Relaxed structures: Ta2NbWAl12

One point defect at a time was put into Ta2NbWAl12: Al vacancy (site 5 of 6); Al vacancy (site 6 of 6); W-on-Ta antisite. The perfect cell has 32 atoms. Its lattice was held, and the atoms relaxed.

A neutral Al vacancy (site 5 of 6) in Ta2NbWAl12 (Pmmm), 32-atom cell, relaxed in PBEsol:
{"group": "Fmmm", "cell": {"a": 7.658, "b": 15.233, "c": 16.903}, "sites": [["Al", "4a", 0, 0, 0], ["Al", "8h", 0, 0.2481, 0.5], ["Al", "16j", 0.25, 0.25, 0.125], ["Al", "16k", 0.25, 0.1256, 0.25], ["Al", "16m", 0, 0.123, 0.3783], ["Al", "16m", 0, 0.1252, 0.1252], ["Al", "16n", 0.2466, 0, 0.3784], ["Nb", "8i", 0, 0, 0.2511], ["Ta", "16o", 0.2459, 0.1269, 0], ["W", "8c", 0, 0.25, 0.25]]}

A neutral Al vacancy (site 6 of 6) in Ta2NbWAl12 (Pmmm), 32-atom cell, relaxed in PBEsol:
{"group": "Fmm2", "cell": {"a": 7.658, "b": 15.233, "c": 16.903}, "sites": [["Al", "4a", 0, 0, 0.1248], ["Al", "4a", 0, 0, 0.3748], ["Al", "4a", 0, 0, 0.8744], ["Al", "8b", 0.25, 0.25, 0.2487], ["Al", "8c", 0, 0.1223, 0.5042], ["Al", "8c", 0, 0.1267, 0.0015], ["Al", "8c", 0, 0.2471, 0.1251], ["Al", "8c", 0, 0.2493, 0.3759], ["Al", "8d", 0.2415, 0, 0.7453], ["Al", "16e", 0.2366, 0.1197, 0.6247], ["Al", "16e", 0.2497, 0.1252, 0.8752], ["Nb", "8d", 0.2451, 0, 0.998], ["Ta", "8c", 0, 0.1244, 0.2502], ["Ta", "8c", 0, 0.1284, 0.7522], ["W", "8b", 0.25, 0.25, 0.4997]]}

A neutral W-on-Ta antisite in Ta2NbWAl12 (Pmmm), 32-atom cell, relaxed in PBEsol:
{"group": "Fmm2", "cell": {"a": 7.658, "b": 16.903, "c": 15.233}, "sites": [["Al", "8c", 0, 0.1249, 0.2496], ["Al", "8c", 0, 0.1249, 0.7499], ["Al", "8c", 0, 0.1255, 0.0002], ["Al", "8c", 0, 0.1255, 0.5003], ["Al", "8c", 0, 0.2498, 0.6227], ["Al", "8c", 0, 0.25, 0.8776], ["Al", "8d", 0.2469, 0, 0.249], ["Al", "8d", 0.2485, 0, 0.0007], ["Al", "16e", 0.2495, 0.1252, 0.1242], ["Al", "16e", 0.2498, 0.1251, 0.3758], ["Nb", "8b", 0.25, 0.25, 0.2492], ["Ta", "4a", 0, 0, 0.3768], ["Ta", "4a", 0, 0, 0.6238], ["Ta", "4a", 0, 0, 0.8762], ["W", "4a", 0, 0, 0.1224], ["W", "8b", 0.25, 0.25, 0.001]]}
